Relaxed structures: Hg2Cd3Se4Te

Biaxial strain was applied to Hg2Cd3Se4Te in the (100) plane. Positive strain is tensile. Indices refer to the conventional cell of the ordered crystal (Imm2). On the tetragonal axes of the simpler crystal in which Cd and Hg aren't told apart, (100) is of the type {100}. The atoms and the rest of the lattice relaxed, so that the only stress is the imposed one.

Hg2Cd3Se4Te (Imm2), relaxed in SOGGA11 (VASP):
{"group": "Imm2", "cell": {"a": 4.554, "b": 4.554, "c": 32.134}, "sites": [["Cd", "2b", 0, 0.5, 0.2005], ["Cd", "2b", 0, 0.5, 0.3938], ["Cd", "2b", 0, 0.5, 0.7971], ["Hg", "2b", 0, 0.5, 0.0047], ["Hg", "2b", 0, 0.5, 0.6032], ["Se", "2a", 0, 0, 0.0542], ["Se", "2a", 0, 0, 0.249], ["Se", "2a", 0, 0, 0.6525], ["Se", "2a", 0, 0, 0.8455], ["Te", "2a", 0, 0, 0.4494]]}

Hg2Cd3Se4Te (Imm2), -2% biaxial strain in the (100) plane, relaxed in r2SCAN (VASP):
{"group": "Imm2", "cell": {"a": 4.34, "b": 4.518, "c": 30.382}, "sites": [["Cd", "2b", 0, 0.5, 0.2016], ["Cd", "2b", 0, 0.5, 0.3941], ["Cd", "2b", 0, 0.5, 0.7975], ["Hg", "2b", 0, 0.5, 0.0062], ["Hg", "2b", 0, 0.5, 0.6048], ["Se", "2a", 0, 0, 0.0539], ["Se", "2a", 0, 0, 0.2478], ["Se", "2a", 0, 0, 0.652], ["Se", "2a", 0, 0, 0.8439], ["Te", "2a", 0, 0, 0.4482]]}

Hg2Cd3Se4Te (Imm2), -2% biaxial strain in the (100) plane, relaxed in PBEsol (VASP) (doubtful: it relaxed to a cell whose proportions differ from the given one's by over 8%):
{"group": "Imm2", "cell": {"a": 4.302, "b": 4.481, "c": 30.157}, "sites": [["Cd", "2b", 0, 0.5, 0.2017], ["Cd", "2b", 0, 0.5, 0.3941], ["Cd", "2b", 0, 0.5, 0.7976], ["Hg", "2b", 0, 0.5, 0.0062], ["Hg", "2b", 0, 0.5, 0.6048], ["Se", "2a", 0, 0, 0.0537], ["Se", "2a", 0, 0, 0.2479], ["Se", "2a", 0, 0, 0.6519], ["Se", "2a", 0, 0, 0.844], ["Te", "2a", 0, 0, 0.4482]]}

Hg2Cd3Se4Te (Imm2), -2% biaxial strain in the (100) plane, relaxed in SOGGA11 (VASP):
{"group": "Imm2", "cell": {"a": 4.463, "b": 4.624, "c": 31.487}, "sites": [["Cd", "2b", 0, 0.5, 0.2012], ["Cd", "2b", 0, 0.5, 0.3943], ["Cd", "2b", 0, 0.5, 0.7976], ["Hg", "2b", 0, 0.5, 0.0055], ["Hg", "2b", 0, 0.5, 0.6039], ["Se", "2a", 0, 0, 0.0537], ["Se", "2a", 0, 0, 0.2483], ["Se", "2a", 0, 0, 0.6519], ["Se", "2a", 0, 0, 0.8448], ["Te", "2a", 0, 0, 0.4488]]}

Hg2Cd3Se4Te (Imm2), -1% biaxial strain in the (100) plane, relaxed in r2SCAN (VASP):
{"group": "Imm2", "cell": {"a": 4.384, "b": 4.471, "c": 30.692}, "sites": [["Cd", "2b", 0, 0.5, 0.2011], ["Cd", "2b", 0, 0.5, 0.3937], ["Cd", "2b", 0, 0.5, 0.7971], ["Hg", "2b", 0, 0.5, 0.0056], ["Hg", "2b", 0, 0.5, 0.6042], ["Se", "2a", 0, 0, 0.0543], ["Se", "2a", 0, 0, 0.2483], ["Se", "2a", 0, 0, 0.6525], ["Se", "2a", 0, 0, 0.8445], ["Te", "2a", 0, 0, 0.4488]]}

Hg2Cd3Se4Te (Imm2), -1% biaxial strain in the (100) plane, relaxed in PBEsol (VASP):
{"group": "Imm2", "cell": {"a": 4.346, "b": 4.435, "c": 30.465}, "sites": [["Cd", "2b", 0, 0.5, 0.2011], ["Cd", "2b", 0, 0.5, 0.3938], ["Cd", "2b", 0, 0.5, 0.7972], ["Hg", "2b", 0, 0.5, 0.0056], ["Hg", "2b", 0, 0.5, 0.6041], ["Se", "2a", 0, 0, 0.0541], ["Se", "2a", 0, 0, 0.2484], ["Se", "2a", 0, 0, 0.6523], ["Se", "2a", 0, 0, 0.8446], ["Te", "2a", 0, 0, 0.4487]]}

Hg2Cd3Se4Te (Imm2), -1% biaxial strain in the (100) plane, relaxed in SOGGA11 (VASP):
{"group": "Imm2", "cell": {"a": 4.508, "b": 4.588, "c": 31.808}, "sites": [["Cd", "2b", 0, 0.5, 0.2008], ["Cd", "2b", 0, 0.5, 0.394], ["Cd", "2b", 0, 0.5, 0.7973], ["Hg", "2b", 0, 0.5, 0.0051], ["Hg", "2b", 0, 0.5, 0.6035], ["Se", "2a", 0, 0, 0.054], ["Se", "2a", 0, 0, 0.2487], ["Se", "2a", 0, 0, 0.6522], ["Se", "2a", 0, 0, 0.8452], ["Te", "2a", 0, 0, 0.4491]]}

Hg2Cd3Se4Te (Imm2), +1% biaxial strain in the (100) plane, relaxed in r2SCAN (VASP):
{"group": "Imm2", "cell": {"a": 4.383, "b": 4.472, "c": 31.313}, "sites": [["Cd", "2a", 0, 0, 0.2036], ["Cd", "2a", 0, 0, 0.6069], ["Cd", "2a", 0, 0, 0.7998], ["Hg", "2a", 0, 0, 0.3969], ["Hg", "2a", 0, 0, 0.9955], ["Se", "2b", 0, 0.5, 0.2507], ["Se", "2b", 0, 0.5, 0.445], ["Se", "2b", 0, 0.5, 0.6544], ["Se", "2b", 0, 0.5, 0.8467], ["Te", "2b", 0, 0.5, 0.0504]]}

Hg2Cd3Se4Te (Imm2), +1% biaxial strain in the (100) plane, relaxed in PBEsol (VASP):
{"group": "Imm2", "cell": {"a": 4.346, "b": 4.434, "c": 31.081}, "sites": [["Cd", "2a", 0, 0, 0.2035], ["Cd", "2a", 0, 0, 0.6069], ["Cd", "2a", 0, 0, 0.7997], ["Hg", "2a", 0, 0, 0.397], ["Hg", "2a", 0, 0, 0.9956], ["Se", "2b", 0, 0.5, 0.2507], ["Se", "2b", 0, 0.5, 0.4452], ["Se", "2b", 0, 0.5, 0.6543], ["Se", "2b", 0, 0.5, 0.8468], ["Te", "2b", 0, 0.5, 0.0504]]}

Hg2Cd3Se4Te (Imm2), +1% biaxial strain in the (100) plane, relaxed in SOGGA11 (VASP):
{"group": "Imm2", "cell": {"a": 4.522, "b": 4.599, "c": 32.451}, "sites": [["Cd", "2a", 0, 0, 0.2032], ["Cd", "2a", 0, 0, 0.6064], ["Cd", "2a", 0, 0, 0.7997], ["Hg", "2a", 0, 0, 0.397], ["Hg", "2a", 0, 0, 0.9956], ["Se", "2b", 0, 0.5, 0.2508], ["Se", "2b", 0, 0.5, 0.4456], ["Se", "2b", 0, 0.5, 0.6542], ["Se", "2b", 0, 0.5, 0.8472], ["Te", "2b", 0, 0.5, 0.0503]]}

Hg2Cd3Se4Te (Imm2), +2% biaxial strain in the (100) plane, relaxed in r2SCAN (VASP):
{"group": "Imm2", "cell": {"a": 4.342, "b": 4.517, "c": 31.623}, "sites": [["Cd", "2b", 0, 0.5, 0.2039], ["Cd", "2b", 0, 0.5, 0.6072], ["Cd", "2b", 0, 0.5, 0.8001], ["Hg", "2b", 0, 0.5, 0.3974], ["Hg", "2b", 0, 0.5, 0.996], ["Se", "2a", 0, 0, 0.2503], ["Se", "2a", 0, 0, 0.4448], ["Se", "2a", 0, 0, 0.654], ["Se", "2a", 0, 0, 0.8464], ["Te", "2a", 0, 0, 0.05]]}

Hg2Cd3Se4Te (Imm2), +2% biaxial strain in the (100) plane, relaxed in PBEsol (VASP) (doubtful: it relaxed to a cell whose proportions differ from the given one's by over 8%):
{"group": "Imm2", "cell": {"a": 4.305, "b": 4.478, "c": 31.388}, "sites": [["Cd", "2b", 0, 0.5, 0.2038], ["Cd", "2b", 0, 0.5, 0.6071], ["Cd", "2b", 0, 0.5, 0.8001], ["Hg", "2b", 0, 0.5, 0.3974], ["Hg", "2b", 0, 0.5, 0.996], ["Se", "2a", 0, 0, 0.2503], ["Se", "2a", 0, 0, 0.4449], ["Se", "2a", 0, 0, 0.6539], ["Se", "2a", 0, 0, 0.8465], ["Te", "2a", 0, 0, 0.05]]}

Hg2Cd3Se4Te (Imm2), +2% biaxial strain in the (100) plane, relaxed in SOGGA11 (VASP):
{"group": "Imm2", "cell": {"a": 4.491, "b": 4.645, "c": 32.772}, "sites": [["Cd", "2b", 0, 0.5, 0.2034], ["Cd", "2b", 0, 0.5, 0.6065], ["Cd", "2b", 0, 0.5, 0.7999], ["Hg", "2b", 0, 0.5, 0.3973], ["Hg", "2b", 0, 0.5, 0.9959], ["Se", "2a", 0, 0, 0.2506], ["Se", "2a", 0, 0, 0.4454], ["Se", "2a", 0, 0, 0.6539], ["Se", "2a", 0, 0, 0.847], ["Te", "2a", 0, 0, 0.0501]]}

Hg2Cd3Se4Te (Imm2), +2% biaxial strain in the (100) plane, other dimensions held, relaxed in r2SCAN (VASP):
{"group": "Imm2", "cell": {"a": 4.426, "b": 4.517, "c": 31.623}, "sites": [["Cd", "2a", 0, 0, 0.2036], ["Cd", "2a", 0, 0, 0.6068], ["Cd", "2a", 0, 0, 0.7997], ["Hg", "2a", 0, 0, 0.3969], ["Hg", "2a", 0, 0, 0.9956], ["Se", "2b", 0, 0.5, 0.2507], ["Se", "2b", 0, 0.5, 0.4451], ["Se", "2b", 0, 0.5, 0.6545], ["Se", "2b", 0, 0.5, 0.8467], ["Te", "2b", 0, 0.5, 0.0504]]}

Hg2Cd3Se4Te (Imm2), +2% biaxial strain in the (100) plane, other dimensions held, relaxed in PBEsol (VASP):
{"group": "Imm2", "cell": {"a": 4.391, "b": 4.478, "c": 31.388}, "sites": [["Cd", "2a", 0, 0, 0.2034], ["Cd", "2a", 0, 0, 0.6067], ["Cd", "2a", 0, 0, 0.7997], ["Hg", "2a", 0, 0, 0.397], ["Hg", "2a", 0, 0, 0.9956], ["Se", "2b", 0, 0.5, 0.2507], ["Se", "2b", 0, 0.5, 0.4453], ["Se", "2b", 0, 0.5, 0.6543], ["Se", "2b", 0, 0.5, 0.8469], ["Te", "2b", 0, 0.5, 0.0504]]}

Hg2Cd3Se4Te (Imm2), +2% biaxial strain in the (100) plane, other dimensions held, relaxed in SOGGA11 (VASP):
{"group": "Imm2", "cell": {"a": 4.554, "b": 4.645, "c": 32.772}, "sites": [["Cd", "2b", 0, 0.5, 0.2032], ["Cd", "2b", 0, 0.5, 0.6064], ["Cd", "2b", 0, 0.5, 0.7997], ["Hg", "2b", 0, 0.5, 0.397], ["Hg", "2b", 0, 0.5, 0.9957], ["Se", "2a", 0, 0, 0.2508], ["Se", "2a", 0, 0, 0.4456], ["Se", "2a", 0, 0, 0.6542], ["Se", "2a", 0, 0, 0.8472], ["Te", "2a", 0, 0, 0.0503]]}
